Computed properties of TiV2 (Fd-3m)

This crystal was derived from HfV2 (Fd-3m) by replacing Hf by Ti.

The geometry is from r2SCAN (VASP, 500 eV cutoff) under symmetry constraints. Values from PBEsol (GPAW), the machine-learned potential PET-OMat-S and LDA (VASP) follow a separate relaxation.

Computing times, on virtual CPUs of a shared Intel Xeon server
Method | k-points | One run
r2SCAN (VASP) | 9×9×9 | not given
r2SCAN (GPAW) | 9×9×9 | 9.6 min on 8 CPUs
PBEsol (GPAW) | 9×9×9 | 2.4 min on 2 CPUs
LDA (VASP) | 9×9×9 | not given
TPSS (VASP) | 9×9×9 | not given
PET-OMat-S | n/a | under 1 s on 1 CPU
One run is the wall time to compute the 6-atom cell from scratch, at fixed geometry with those k-points, plus any analysis of its bands, orbitals and charges, which differs between methods.

The density of states is a broadened average over interpolated bands, and can be 20% or more from the value at the Fermi level itself.

The crystal is cubic (Fd-3m). Its primitive cell in extended XYZ format, in Å:
6
Lattice="0 3.5467 3.5467 3.5467 0 3.5467 3.5467 3.5467 0" pbc="T T T"
V 4.433 4.433 4.433
V 4.433 2.66 2.66
V 2.66 4.433 2.66
V 2.66 2.66 4.433
Ti 0 0 0
Ti 1.773 1.773 1.773

Method | Formation energy (eV/atom) | Volume per atom (Å³) | Density of states at E_F (states/eV per atom) | Highest phonon at Γ (cm⁻¹)
r2SCAN | 0.108 | 14.87 | 2.71 | n/a
PBEsol | 0.089 | 14.50 | 2.65 | 346
PET-OMat-S | 0.074 | 15.00 | n/a | 304
LDA | 0.086 | 13.96 | 2.38 | 347

It has no band gap in r2SCAN, and the states at the Fermi level are mainly V d and Ti d.

At 0 K, PBEsol finds it unstable, with imaginary vibration at the zone centre (down to 119i cm⁻¹). In r2SCAN it is unstable against its elements.